Relaxed structures: WCrO4

Films of WCrO4 with (010) faces were cut to different thicknesses. Each has the bulk's composition, and bare surfaces. The in-plane lattice was held at the bulk's, and all atoms relaxed.

WCrO4 (Cmmm), spin-polarized, not the ground state, relaxed in r2SCAN:
{"group": "Cmmm", "cell": {"a": 6.457, "b": 6.705, "c": 2.913}, "sites": [["Cr", "2a", 0, 0, 0], ["O", "4h", 0.2052, 0, 0.5], ["O", "4i", 0, 0.2951, 0], ["W", "2c", 0, 0.5, 0.5]]}

WCrO4 (Cmmm), spin-polarized, not the ground state, relaxed in PBEsol:
{"group": "Cmmm", "cell": {"a": 6.446, "b": 6.685, "c": 2.888}, "sites": [["Cr", "2a", 0, 0, 0], ["O", "4h", 0.2036, 0, 0.5], ["O", "4i", 0, 0.2931, 0], ["W", "2c", 0, 0.5, 0.5]]}

The (010) surface of WCrO4 (Cmmm), 6.7 Å film, spin-polarized, not the ground state, relaxed in r2SCAN:
12
Lattice="2.9134 0 0 0 6.4572 0 0 0 19.1083" pbc="T T F"
O 0 0 6.466
W 1.457 0 7.715
O 1.457 1.925 7.813
O 1.457 4.532 7.813
Cr 0 3.229 8.042
O 0 0 9.085
O 0 3.229 10.023
Cr 0 0 11.066
O 1.457 1.304 11.295
O 1.457 5.153 11.295
W 1.457 3.229 11.393
O 0 3.229 12.643

The (010) surface of WCrO4 (Cmmm), 6.7 Å film, spin-polarized, not the ground state, relaxed in PBEsol:
12
Lattice="2.888 0 0 0 6.4465 0 0 0 19.1083" pbc="T T F"
O 0 0 6.448
W 1.444 0 7.721
O 1.444 1.938 7.82
O 1.444 4.508 7.82
Cr 0 3.223 8.059
O 0 0 9.105
O 0 3.223 10.004
Cr 0 0 11.049
O 1.444 1.285 11.288
O 1.444 5.161 11.288
W 1.444 3.223 11.387
O 0 3.223 12.66

The (010) surface of WCrO4 (Cmmm), 10.0 Å film, spin-polarized, not the ground state, relaxed in r2SCAN:
18
Lattice="2.9134 0 0 0 6.4572 0 0 0 22.4509" pbc="T T F"
O 0 0 6.557
W 1.457 0 7.812
O 1.457 1.936 7.802
O 1.457 4.522 7.802
Cr 0 3.229 7.963
O 0 0 9.194
O 0 3.229 9.855
Cr 0 0 11.225
O 1.457 1.324 11.225
W 1.457 3.229 11.225
O 1.457 5.133 11.225
O 0 3.229 12.596
O 0 0 13.257
Cr 0 3.229 14.487
W 1.457 0 14.639
O 1.457 1.936 14.649
O 1.457 4.522 14.649
O 0 0 15.894

The (010) surface of WCrO4 (Cmmm), 10.0 Å film, spin-polarized, not the ground state, relaxed in PBEsol:
18
Lattice="2.888 0 0 0 6.4465 0 0 0 22.4509" pbc="T T F"
O 0 0 6.555
W 1.444 0 7.829
O 1.444 1.945 7.817
O 1.444 4.502 7.817
Cr 0 3.223 7.977
O 0 0 9.218
O 0 3.223 9.848
Cr 0 0 11.225
O 1.444 1.31 11.225
W 1.444 3.223 11.225
O 1.444 5.136 11.225
O 0 3.223 12.603
O 0 0 13.233
Cr 0 3.223 14.474
W 1.444 0 14.622
O 1.444 1.945 14.634
O 1.444 4.502 14.634
O 0 0 15.896

The (010) surface of WCrO4 (Cmmm), 13.4 Å film, spin-polarized, not the ground state, relaxed in r2SCAN:
24
Lattice="2.9134 0 0 0 6.4572 0 0 0 25.7934" pbc="T T F"
O 0 0 6.523
W 1.457 0 7.778
O 1.457 1.933 7.806
O 1.457 4.524 7.806
Cr 0 3.229 7.994
O 0 0 9.154
O 0 3.229 9.895
Cr 0 0 11.175
O 1.457 1.325 11.199
O 1.457 5.132 11.199
W 1.457 3.229 11.273
O 0 3.229 12.652
O 0 0 13.141
W 1.457 0 14.521
O 1.457 1.903 14.595
Cr 0 3.229 14.618
O 1.457 4.554 14.595
O 0 0 15.898
O 0 3.229 16.64
Cr 0 0 17.799
O 1.457 1.296 17.988
W 1.457 3.229 18.016
O 1.457 5.162 17.988
O 0 3.229 19.27

The (010) surface of WCrO4 (Cmmm), 13.4 Å film, spin-polarized, not the ground state, relaxed in PBEsol:
24
Lattice="2.888 0 0 0 6.4465 0 0 0 25.7934" pbc="T T F"
O 0 0 6.524
W 1.444 0 7.793
O 1.444 1.944 7.82
O 1.444 4.503 7.82
Cr 0 3.223 8.014
O 0 0 9.177
O 0 3.223 9.892
Cr 0 0 11.176
O 1.444 1.312 11.202
O 1.444 5.134 11.202
W 1.444 3.223 11.28
O 0 3.223 12.667
O 0 0 13.126
W 1.444 0 14.514
O 1.444 1.911 14.591
Cr 0 3.223 14.617
O 1.444 4.536 14.591
O 0 0 15.901
O 0 3.223 16.617
Cr 0 0 17.78
O 1.444 1.279 17.973
W 1.444 3.223 18
O 1.444 5.167 17.973
O 0 3.223 19.269
